BaAl2HfO6 (I-42m)

BaAl2HfO6 was derived from SrAl2HfO6 (I-42m; itself made from LaAlO3 by substitution) by replacing Sr by Ba.

How was it computed?
The geometry is from PBEsol (VASP, 520 eV cutoff) under symmetry constraints. Values from the machine-learned potential MACE-MPA-0 follow a separate relaxation.

Computing times, on virtual CPUs of a shared server
Method | k-points | One run
PBEsol (VASP) | 7×7×7 | 2.1 min on 1 CPU
MACE-MPA-0 | n/a | under 1 s on 1 CPU
One run is the wall time to compute the 10-atom cell from scratch, at fixed geometry with those k-points, plus any analysis of its bands, orbitals and charges, which differs between methods.

A machine-learned potential finds that this structure, once disturbed, distorts and gains at least 71 meV per atom.

Where are the atoms?
The crystal is tetragonal (I-42m). Its primitive cell in extended XYZ format, in Å:
10
Lattice="-2.6552 2.6552 3.7906 2.6552 -2.6552 3.7906 2.6552 2.6552 -3.7906" pbc="T T T"
O 1.682 1.682 2.212
O 0.974 0.974 6.003
O 0.974 -0.974 1.578
O -0.974 0.974 1.578
O 0 2.655 0
O 2.655 0 0
Al 0 2.655 1.895
Al 2.655 0 1.895
Ba 0 0 3.791
Hf 0 0 0

Hf has 4 O at 2.09 Å.

What is known of its stability?
At 0 K, MACE-MPA-0 finds it unstable, with imaginary vibration at the zone centre (down to 218i cm⁻¹).

What does the calculation predict?
Property | PBEsol | MACE-MPA-0
Band gap (eV) | 3.40 | n/a
Formation energy (eV/atom) | −3.022 | −3.028
Volume per atom (Å³) | 10.69 | 11.11
Harmonic-mean electron mass (m_e) | 1.691 | n/a
Harmonic-mean hole mass (m_e) | 0.96 | n/a

In PBEsol the gap is direct; the valence edge is mainly O p.